Relaxed structures: AgS2

In AgS2, one S atom in 24 (site 4 of 4) was replaced by As or Te. All runs used one cell of 36 atoms, in which the atoms and the lattice relaxed.

As substituting for S (site 4 of 4) in AgS2 (Cc), 1 in 24, relaxed in r2SCAN:
36
Lattice="0.4403 -5.5955 7.372 0.3769 5.5948 7.3769 -9.4753 -5.5401 0.0474" pbc="T T T"
S -1.226 -1.28 1.259
S -3.996 -3.057 1.607
Ag -1.39 -0.689 3.725
Ag -4.45 -2.13 3.966
S -7.729 -4.033 4.296
S -8.689 -5.697 5.009
S -5.748 -4.193 5.012
S -5.56 -0.111 4.998
S -2.653 1.359 4.992
S -8.532 -2.465 5.362
As -2.316 -2.439 5.371
Ag -9.02 -10.635 7.299
Ag -2.746 0.483 7.323
Ag -5.854 -5.018 7.361
Ag -5.838 -8.953 7.708
Ag -2.607 -3.383 7.716
Ag -9.052 -3.334 7.73
S 0.401 -1.507 7.924
S -2.756 -7.05 7.951
S -5.948 -1.443 7.976
S -7.117 -6.847 8.678
S -3.702 -5.416 8.743
S -4.009 -1.262 8.729
S -0.561 0.128 8.687
S -6.936 0.192 8.708
S -0.361 -3.103 9.002
S -6.764 -3.031 9.013
Ag -7.314 -6.012 11.035
Ag -4.2 -0.442 11.073
Ag -0.852 -2.224 11.337
Ag -7.222 -2.129 11.374
S -1.052 1.42 11.562
S -4.156 -4.043 11.659
S -8.556 -4.207 12.339
S -1.959 -0.235 12.339
S -5.002 -2.484 12.723

As substituting for S (site 4 of 4) in AgS2 (Cc), 1 in 24, relaxed in PBEsol:
36
Lattice="0.4526 -5.568 7.1637 0.3428 5.4981 7.1187 -9.3508 -5.4389 0.079" pbc="T T T"
S -1.201 -1.243 1.189
S -3.965 -3.025 1.544
Ag -1.406 -0.672 3.601
Ag -4.388 -2.137 3.873
S -7.638 -4.017 4.136
S -2.603 1.315 4.804
S -8.597 -5.678 4.875
S -5.643 -4.156 4.865
S -5.505 -0.154 4.855
S -8.432 -2.445 5.222
As -2.268 -2.417 5.253
Ag -2.673 0.501 7.115
Ag -8.85 -10.458 7.162
Ag -5.754 -4.922 7.191
Ag -5.793 -8.819 7.539
Ag 0.356 2.175 7.474
Ag -2.642 -3.332 7.586
S 0.369 -1.514 7.612
S -2.726 -6.987 7.659
S -5.904 -1.421 7.669
S -7.014 -6.754 8.403
S -3.951 -1.242 8.427
S -3.659 -5.371 8.522
S -0.561 0.116 8.452
S -6.864 0.211 8.461
S -0.373 -3.107 8.721
S -6.711 -3.005 8.731
Ag -7.218 -6.028 10.755
Ag -4.147 -0.502 10.758
Ag -0.819 -2.263 11.037
Ag -7.123 -2.168 11.079
S -1.055 1.358 11.151
S -4.107 -4.067 11.255
S -8.423 -4.197 11.961
S -1.943 -0.3 11.961
S -4.934 -2.495 12.333

Te substituting for S (site 4 of 4) in AgS2 (Cc), 1 in 24, relaxed in r2SCAN:
36
Lattice="0.4513 -5.6209 7.3837 0.3973 5.5815 7.3572 -9.5858 -5.5547 0.0498" pbc="T T T"
S -3.259 -1.513 0.548
S -1.277 -1.319 1.22
S -4.025 -3.124 1.589
Ag -1.408 -0.313 3.493
Ag -4.594 -2.162 3.932
S -7.798 -4.066 4.29
S -8.821 -5.705 4.948
S -5.845 -4.215 5.032
S -5.633 -0.088 5.009
S -2.712 1.389 4.978
S -8.615 -2.497 5.359
Te -2.27 -2.281 5.472
Ag -9.113 -10.751 7.304
Ag -2.802 0.38 7.269
Ag -5.947 -5.049 7.377
Ag -5.868 -8.997 7.728
Ag -9.095 -3.406 7.73
S 0.427 -1.562 7.909
Ag -2.701 -3.441 7.973
S -6.009 -1.482 7.99
S -0.566 0.074 8.63
S -7.196 -6.904 8.655
S -7.003 0.161 8.677
S -3.79 -5.532 8.751
S -4.062 -1.282 8.765
S -0.317 -3.164 9.006
S -6.83 -3.064 9.033
Ag -7.32 -6.141 11.008
Ag -4.196 -0.411 11.089
Ag -0.8 -2.261 11.341
Ag -7.288 -2.182 11.43
S -0.941 1.368 11.559
S -4.23 -4.067 11.658
S -8.573 -4.331 12.321
S -1.923 -0.247 12.312
S -5.036 -2.48 12.713

Te substituting for S (site 4 of 4) in AgS2 (Cc), 1 in 24, relaxed in PBEsol:
36
Lattice="0.4471 -5.5713 7.1772 0.3718 5.4785 7.1119 -9.4856 -5.4604 0.0822" pbc="T T T"
S -1.254 -1.282 1.14
S -3.993 -3.093 1.534
Ag -1.399 -0.291 3.36
Ag -4.53 -2.196 3.854
S -7.725 -4.043 4.14
S -8.759 -5.678 4.812
S -2.678 1.347 4.803
S -5.766 -4.18 4.905
S -5.576 -0.154 4.871
S -8.543 -2.476 5.23
Te -2.221 -2.213 5.347
Ag -2.762 0.351 7.053
Ag -8.993 -10.566 7.157
Ag -5.87 -4.964 7.225
Ag -5.827 -8.84 7.565
S -2.802 -7.048 7.642
Ag -9.051 -3.338 7.571
S 0.396 -1.561 7.617
S -5.98 -1.461 7.697
Ag -2.702 -3.39 7.807
S -7.122 -6.806 8.415
S -0.584 0.073 8.389
S -6.946 0.186 8.427
S -3.759 -5.458 8.527
S -4.022 -1.277 8.49
S -0.34 -3.164 8.745
S -6.8 -3.037 8.764
Ag -7.258 -6.136 10.758
Ag -4.154 -0.466 10.789
Ag -0.797 -2.282 11.056
Ag -7.229 -2.218 11.139
S -0.959 1.318 11.158
S -4.213 -4.083 11.264
S -8.483 -4.3 11.957
S -1.927 -0.293 11.956
S -5.009 -2.487 12.332
